Relaxed structures: SnGe7

One point defect at a time was put into SnGe7: Sn vacancy; Ge-on-Sn antisite. The perfect cell has 32 atoms. Its lattice was held, and the atoms relaxed.

A neutral Sn vacancy in SnGe7 (Pmm2), 32-atom cell, relaxed in PBE (GPAW):
{"group": "Fmm2", "cell": {"a": 16.614, "b": 16.644, "c": 11.752}, "sites": [["Ge", "8b", 0.25, 0.25, 0.2519], ["Ge", "8c", 0, 0.1097, 0.3709], ["Ge", "8c", 0, 0.1371, 0.8758], ["Ge", "8c", 0, 0.2391, 0.2513], ["Ge", "8d", 0.0906, 0, 0.1195], ["Ge", "8d", 0.1326, 0, 0.6155], ["Ge", "16e", 0.1225, 0.1258, 0], ["Ge", "16e", 0.1227, 0.1274, 0.4999], ["Ge", "16e", 0.124, 0.248, 0.1282], ["Ge", "16e", 0.2484, 0.1291, 0.381], ["Sn", "4a", 0, 0, 0.7499], ["Sn", "8d", 0.2326, 0, 0.2468]]}

A neutral Ge-on-Sn antisite in SnGe7 (Pmm2), 32-atom cell, relaxed in PBE (GPAW):
{"group": "Fmm2", "cell": {"a": 16.614, "b": 16.644, "c": 11.752}, "sites": [["Ge", "4a", 0, 0, 0.2489], ["Ge", "8b", 0.25, 0.25, 0.251], ["Ge", "8c", 0, 0.125, 0.3725], ["Ge", "8c", 0, 0.1322, 0.8792], ["Ge", "8c", 0, 0.2483, 0.2504], ["Ge", "8d", 0.1192, 0, 0.1188], ["Ge", "8d", 0.1259, 0, 0.6119], ["Ge", "16e", 0.1238, 0.128, 0.0022], ["Ge", "16e", 0.1243, 0.1276, 0.498], ["Ge", "16e", 0.1245, 0.2494, 0.6281], ["Ge", "16e", 0.2493, 0.1305, 0.8801], ["Sn", "4a", 0, 0, 0.7497], ["Sn", "8d", 0.2486, 0, 0.25]]}
